Relaxed structures from a DFT study of interstitial Ni in AlN (P63mc)

They can include metastable forms, forms that only their symmetry keeps from distorting, and reference structures, such as a clean host or a free molecule. Many lattices were held, and may come from another functional.

A supercell with the defect (36 Al, 36 N and 1 Ni atoms, charge +2, net moment 2 μB), relaxed in r2SCAN:
73
Lattice="9.3154 0 0 4.6577 8.0673 0 0 0 9.952" pbc="T T T"
Al 3.105 1.796 0.009
Al 4.646 4.489 0.03
Al 10.88 4.489 0.03
Al 6.208 7.17 0.009
Al 9.319 7.17 0.009
Al 12.421 7.157 0.03
Ni 7.763 2.689 0.87
N 3.103 1.793 1.901
N 6.227 1.802 1.881
N 9.294 1.802 1.881
N 4.646 4.485 1.918
N 7.76 4.458 1.881
N 10.875 4.485 1.918
N 6.206 7.168 1.901
N 9.315 7.168 1.902
N 12.418 7.158 1.918
Al 1.562 0.891 2.501
Al 4.648 0.891 2.501
Al 3.105 3.589 2.515
Al 4.654 6.273 2.515
Al 7.763 6.286 2.501
Al 10.871 6.273 2.515
Al 7.763 0.823 2.576
Al 6.147 3.622 2.576
Al 9.379 3.622 2.576
N 1.546 0.904 4.385
N 4.669 0.904 4.385
N 7.765 0.897 4.435
N 3.108 3.595 4.405
N 6.211 3.588 4.435
N 9.319 3.589 4.435
N 4.654 6.273 4.405
N 7.765 6.267 4.385
N 10.876 6.273 4.405
Al 3.105 1.801 4.968
Al 6.205 1.79 5.011
Al 9.321 1.79 5.011
Al 4.647 4.488 5.015
Al 7.763 4.488 5.012
Al 10.879 4.488 5.015
Al 6.204 7.167 4.968
Al 9.322 7.167 4.968
Al 12.421 7.159 5.015
N 3.103 1.799 6.856
N 6.202 1.787 6.916
N 9.319 1.787 6.916
N 4.658 4.478 6.914
N 7.761 4.486 6.916
N 10.863 4.478 6.914
N 6.201 7.165 6.856
N 9.321 7.165 6.856
N 12.418 7.172 6.914
Al 1.581 0.88 7.418
Al 4.63 0.88 7.418
Al 7.763 6.307 7.418
Al 7.763 0.897 7.463
Al 3.105 3.581 7.479
Al 6.211 3.585 7.463
Al 9.314 3.585 7.463
Al 4.661 6.277 7.478
Al 10.864 6.277 7.478
N 1.631 0.855 9.316
N 4.584 0.855 9.316
N 7.765 6.365 9.316
N 7.765 0.933 9.412
N 3.108 3.582 9.382
N 6.243 3.57 9.412
N 9.288 3.57 9.412
N 4.665 6.279 9.382
N 10.866 6.279 9.382
Al 6.054 1.703 9.832
Al 9.472 1.703 9.832
Al 7.763 4.663 9.832

A supercell with the defect (96 Al, 96 N and 1 Ni atoms, charge +2, net moment 2 μB), relaxed in r2SCAN:
193
Lattice="12.4205 0 0 6.2102 10.7565 0 0 0 14.928" pbc="T T T"
Al 3.143 1.792 0.004
Al 6.173 1.792 0.004
Al 4.658 4.485 0.006
Al 7.746 4.492 0.024
Al 13.99 4.492 0.024
Al 6.207 7.169 0.006
Al 9.297 7.204 0.004
Al 12.439 7.204 0.004
Al 15.528 7.169 0.006
Al 7.782 9.827 0.004
Al 13.954 9.828 0.004
Al 17.078 9.84 0.024
Al 10.868 9.86 0
Ni 10.868 2.689 0.845
N 3.1 1.794 1.9
N 6.215 1.794 1.9
N 9.334 1.803 1.87
N 12.402 1.803 1.87
N 4.657 4.482 1.903
N 7.749 4.49 1.914
N 10.868 4.46 1.87
N 13.986 4.489 1.914
N 6.21 7.17 1.903
N 9.316 7.166 1.9
N 12.419 7.166 1.9
N 15.525 7.17 1.903
N 17.078 9.844 1.914
N 7.759 9.863 1.9
N 10.868 9.86 1.9
N 13.976 9.863 1.9
Al 1.568 0.887 2.502
Al 4.658 0.892 2.501
Al 7.748 0.888 2.502
Al 3.119 3.587 2.507
Al 6.196 3.587 2.507
Al 4.658 6.275 2.501
Al 7.755 6.286 2.507
Al 10.868 6.293 2.502
Al 13.981 6.286 2.507
Al 6.216 8.951 2.507
Al 9.319 8.966 2.501
Al 12.417 8.966 2.501
Al 15.52 8.951 2.507
Al 10.868 0.821 2.567
Al 9.25 3.624 2.567
Al 12.486 3.623 2.567
N 1.543 0.903 4.387
N 4.658 0.899 4.393
N 7.773 0.903 4.387
N 10.869 0.896 4.421
N 3.105 3.586 4.399
N 6.212 3.586 4.399
N 9.315 3.586 4.421
N 12.422 3.586 4.421
N 4.658 6.275 4.396
N 7.764 6.274 4.399
N 10.869 6.264 4.388
N 13.973 6.274 4.399
N 6.21 8.965 4.399
N 9.315 8.963 4.393
N 12.422 8.963 4.393
N 15.527 8.965 4.399
Al 3.106 1.794 4.992
Al 6.21 1.794 4.992
Al 9.312 1.791 5.02
Al 12.424 1.791 5.02
Al 4.658 4.484 4.994
Al 7.751 4.489 5.011
Al 10.868 4.486 5.02
Al 13.985 4.489 5.011
Al 6.208 7.17 4.994
Al 9.314 7.171 4.992
Al 12.422 7.171 4.992
Al 15.528 7.17 4.994
Al 17.078 9.846 5.011
Al 7.762 9.859 4.992
Al 10.868 9.86 4.986
Al 13.974 9.859 4.992
N 3.102 1.792 6.886
N 6.213 1.792 6.886
N 9.316 1.793 6.906
N 12.419 1.793 6.906
N 4.657 4.482 6.888
N 7.764 4.481 6.899
N 10.867 4.48 6.906
N 13.971 4.481 6.899
N 6.21 7.17 6.888
N 9.317 7.168 6.886
N 12.418 7.168 6.886
N 15.525 7.17 6.888
N 7.761 9.862 6.886
N 10.868 9.86 6.877
N 13.974 9.862 6.886
N 17.078 9.861 6.899
Al 1.555 0.895 7.485
Al 4.658 0.894 7.468
Al 7.76 0.895 7.485
Al 10.868 0.894 7.496
Al 3.108 3.586 7.48
Al 6.208 3.586 7.48
Al 9.313 3.587 7.496
Al 12.423 3.587 7.496
Al 4.658 6.275 7.48
Al 7.761 6.276 7.48
Al 10.868 6.278 7.485
Al 13.975 6.276 7.48
Al 6.211 8.961 7.48
Al 9.317 8.965 7.468
Al 12.419 8.965 7.468
Al 15.525 8.961 7.48
N 1.553 0.897 9.385
N 4.658 0.895 9.363
N 7.763 0.897 9.385
N 10.868 0.898 9.399
N 3.106 3.589 9.377
N 6.211 3.589 9.377
N 9.317 3.585 9.399
N 12.42 3.585 9.399
N 4.658 6.275 9.378
N 7.761 6.273 9.377
N 10.868 6.275 9.385
N 13.976 6.273 9.377
N 6.208 8.963 9.377
N 9.317 8.965 9.363
N 12.42 8.965 9.363
N 15.529 8.963 9.377
Al 3.114 1.796 9.948
Al 6.202 1.796 9.948
Al 9.308 7.177 9.948
Al 12.428 7.177 9.948
Al 7.764 9.851 9.948
Al 10.868 9.86 9.948
Al 13.972 9.851 9.948
Al 9.311 1.79 9.967
Al 12.425 1.79 9.967
Al 4.658 4.485 9.962
Al 7.758 4.484 9.965
Al 10.868 4.487 9.967
Al 13.977 4.484 9.965
Al 6.208 7.17 9.962
Al 15.528 7.17 9.962
Al 17.078 9.855 9.965
N 3.116 1.799 11.844
N 6.198 1.799 11.844
N 9.304 7.178 11.844
N 12.431 7.177 11.844
N 7.763 9.846 11.844
N 13.972 9.847 11.844
N 9.305 1.787 11.89
N 12.43 1.787 11.89
N 4.657 4.483 11.865
N 7.767 4.479 11.877
N 10.867 4.493 11.89
N 13.968 4.479 11.877
N 6.208 7.17 11.865
N 15.526 7.17 11.865
N 10.868 9.86 11.851
N 17.078 9.865 11.877
Al 1.592 0.874 12.391
Al 4.658 0.894 12.432
Al 7.724 0.874 12.391
Al 10.868 0.896 12.427
Al 3.11 3.585 12.442
Al 6.206 3.585 12.442
Al 9.315 3.586 12.427
Al 12.421 3.586 12.427
Al 4.658 6.275 12.446
Al 7.761 6.279 12.442
Al 10.868 6.32 12.391
Al 13.975 6.279 12.442
Al 6.214 8.96 12.442
Al 9.317 8.965 12.432
Al 12.419 8.965 12.432
Al 15.522 8.96 12.442
N 1.65 0.84 14.293
N 7.667 0.841 14.293
N 4.658 0.891 14.335
N 3.099 3.581 14.348
N 6.217 3.581 14.348
N 4.658 6.275 14.348
N 7.771 6.272 14.348
N 13.966 6.272 14.348
N 10.868 6.387 14.293
N 6.212 8.972 14.348
N 9.32 8.967 14.335
N 12.416 8.967 14.335
N 15.525 8.972 14.348
N 10.868 0.933 14.381
N 9.347 3.568 14.381
N 12.39 3.568 14.381
Al 9.145 1.694 14.803
Al 12.592 1.694 14.803
Al 10.868 4.679 14.803

A supercell with the defect (36 Al, 36 N and 1 Ni atoms, charge +2, net moment 2 μB), relaxed in HSE06 with r2SCAN's correction to the forces for the k-mesh:
73
Lattice="9.3133 0 0 4.6567 8.0656 0 0 0 9.9491" pbc="T T T"
Al 3.105 1.796 0.009
Al 4.646 4.487 0.03
Al 10.876 4.487 0.03
Al 6.206 7.168 0.009
Al 9.317 7.168 0.009
Al 12.418 7.157 0.03
Ni 7.761 2.689 0.861
N 3.102 1.792 1.901
N 6.228 1.803 1.878
N 9.29 1.802 1.878
N 4.645 4.484 1.918
N 7.759 4.454 1.878
N 10.873 4.484 1.918
N 6.205 7.166 1.901
N 9.313 7.167 1.901
N 12.415 7.156 1.918
Al 1.56 0.892 2.5
Al 4.649 0.892 2.499
Al 3.104 3.589 2.514
Al 4.653 6.271 2.513
Al 7.761 6.283 2.5
Al 10.869 6.271 2.514
Al 7.761 0.822 2.577
Al 6.144 3.622 2.577
Al 9.378 3.622 2.577
N 1.545 0.904 4.384
N 4.669 0.904 4.383
N 7.764 0.897 4.435
N 3.107 3.594 4.403
N 6.21 3.588 4.435
N 9.317 3.588 4.435
N 4.653 6.272 4.403
N 7.764 6.265 4.384
N 10.874 6.272 4.403
Al 3.105 1.801 4.964
Al 6.204 1.79 5.011
Al 9.319 1.79 5.011
Al 4.646 4.487 5.014
Al 7.761 4.487 5.011
Al 10.877 4.487 5.014
Al 6.202 7.166 4.964
Al 9.321 7.166 4.964
Al 12.418 7.157 5.014
N 3.102 1.799 6.852
N 6.201 1.787 6.917
N 9.317 1.787 6.917
N 4.657 4.477 6.913
N 7.759 4.485 6.917
N 10.86 4.477 6.914
N 6.199 7.163 6.852
N 9.319 7.163 6.852
N 12.415 7.171 6.913
Al 1.581 0.879 7.413
Al 4.627 0.879 7.413
Al 7.761 6.307 7.413
Al 7.761 0.897 7.464
Al 3.104 3.58 7.476
Al 6.209 3.584 7.464
Al 9.312 3.584 7.464
Al 4.66 6.275 7.476
Al 10.862 6.275 7.476
N 1.634 0.853 9.311
N 4.581 0.853 9.311
N 7.764 6.367 9.311
N 7.764 0.939 9.414
N 3.107 3.581 9.38
N 6.247 3.567 9.414
N 9.281 3.566 9.414
N 4.664 6.278 9.38
N 10.863 6.278 9.38
Al 6.047 1.699 9.826
Al 9.475 1.698 9.826
Al 7.761 4.669 9.826

A supercell with the defect (36 Al, 36 N and 1 Ni atoms, charge +2, net moment 2 μB), relaxed in PBEsol with r2SCAN's correction to the forces for the k-mesh:
73
Lattice="9.3391 0 0 4.6695 8.0879 0 0 0 9.9644" pbc="T T T"
Al 3.113 1.802 0.007
Al 4.658 4.501 0.03
Al 10.908 4.501 0.03
Al 6.223 7.187 0.008
Al 9.343 7.187 0.008
Al 12.453 7.176 0.03
Ni 7.782 2.695 0.886
N 3.11 1.798 1.905
N 6.242 1.806 1.883
N 9.317 1.807 1.883
N 4.657 4.497 1.921
N 7.78 4.468 1.883
N 10.903 4.497 1.921
N 6.221 7.186 1.905
N 9.339 7.185 1.905
N 12.45 7.176 1.921
Al 1.566 0.892 2.501
Al 4.659 0.892 2.502
Al 3.113 3.599 2.517
Al 4.666 6.288 2.517
Al 7.782 6.301 2.501
Al 10.899 6.288 2.517
Al 7.782 0.827 2.576
Al 6.164 3.63 2.576
Al 9.401 3.63 2.576
N 1.55 0.907 4.39
N 4.681 0.906 4.39
N 7.785 0.9 4.442
N 3.116 3.605 4.411
N 6.228 3.598 4.442
N 9.343 3.598 4.442
N 4.666 6.289 4.411
N 7.785 6.282 4.39
N 10.905 6.29 4.411
Al 3.113 1.806 4.971
Al 6.221 1.795 5.017
Al 9.344 1.795 5.017
Al 4.66 4.5 5.021
Al 7.783 4.499 5.017
Al 10.906 4.5 5.02
Al 6.219 7.185 4.971
Al 9.347 7.185 4.971
Al 12.453 7.178 5.021
N 3.11 1.804 6.863
N 6.217 1.791 6.927
N 9.342 1.792 6.926
N 4.67 4.489 6.925
N 7.78 4.497 6.926
N 10.89 4.489 6.925
N 6.215 7.182 6.864
N 9.345 7.182 6.863
N 12.45 7.191 6.926
Al 1.585 0.882 7.425
Al 4.64 0.882 7.425
Al 7.782 6.323 7.425
Al 7.782 0.901 7.473
Al 3.113 3.59 7.487
Al 6.227 3.593 7.472
Al 9.338 3.594 7.472
Al 4.673 6.293 7.488
Al 10.891 6.293 7.487
N 1.637 0.856 9.326
N 4.594 0.856 9.326
N 7.785 6.383 9.326
N 7.785 0.936 9.427
N 3.116 3.592 9.394
N 6.258 3.58 9.426
N 9.314 3.581 9.426
N 4.676 6.295 9.394
N 10.894 6.296 9.394
Al 6.072 1.709 9.844
Al 9.494 1.709 9.844
Al 7.784 4.671 9.844
